Crystal record: Ba2SiS4 (P21/m)

This crystal was derived from Ba2SiSe4 (P21/m) by replacing Se by S.

Method
We optimised the atoms and lattice with plane-wave HSE06 in VASP, keeping the symmetry. We then ran GLLB-SC (GPAW) on the result. For comparison we relaxed it with r2SCAN (VASP) and the machine-learned potential MACE-MPA-0.

Computing times, on virtual CPUs of a shared Intel Xeon server
Method | k-points | One run
HSE06 (VASP) | 3×3×2 | not given
r2SCAN (VASP) | 4×4×3 | not given
GLLB-SC (GPAW) | 4×4×3 | 5.8 min on 2 CPUs
TASK (GPAW) | 4×4×3 | 3.8 min on 4 CPUs
revM11 (VASP) | 2×2×2 | not given
MACE-MPA-0 | n/a | under 1 s on 1 CPU
One run is the wall time to compute the 14-atom cell from scratch, at fixed geometry with those k-points, plus any analysis of its bands, orbitals and charges, which differs between methods. Semilocal runs correct the energies, forces and stresses of HSE06 (VASP) for a coarse k-mesh, and a single run's time leaves them out.

The formation energy's elemental references include the S8 molecule. The HSE06 k-mesh is coarse, which can put its gap about 0.05 eV off.

Structure
Monoclinic, P21/m (No. 11), with a = 6.701 Å, b = 6.756 Å, c = 8.916 Å, β = 108.3°
Si 2e (0.796, 1/4, 0.213)
S 2e (0.588, 1/4, 0.351), 2e (0.350, 3/4, 0.035), 4f (0.003, 0.502, 0.727)
Ba 2e (0.211, 1/4, 0.040), 2e (0.287, 1/4, 0.573)

Stability
At 0 K, MACE-MPA-0 finds no imaginary vibration in a supercell of 56 atoms.

Properties
Property | Method and value
Band gap (eV) | HSE06 gives 4.13, r2SCAN gives 3.58, GLLB-SC gives 5.47
Formation energy (eV/atom) | HSE06 gives −1.798, r2SCAN gives −1.907, MACE-MPA-0 gives −1.635
Volume per atom (Å³) | HSE06 gives 27.38, r2SCAN gives 27.27, MACE-MPA-0 gives 28.13
Bulk modulus (GPa) | MACE-MPA-0 gives 30
Harmonic-mean electron mass (m_e) | r2SCAN gives 0.941

In HSE06 the gap is nearly direct; the valence edge is mainly S p. revM11 typically makes a semiconductor's gap 4.3 eV too wide. The hybrid revM11 in the program VASP disagrees on the band gap, giving 8.91 eV.

Experiment
A sample of this composition has been made, with a cell that fits Pnma (Nanai, 2014).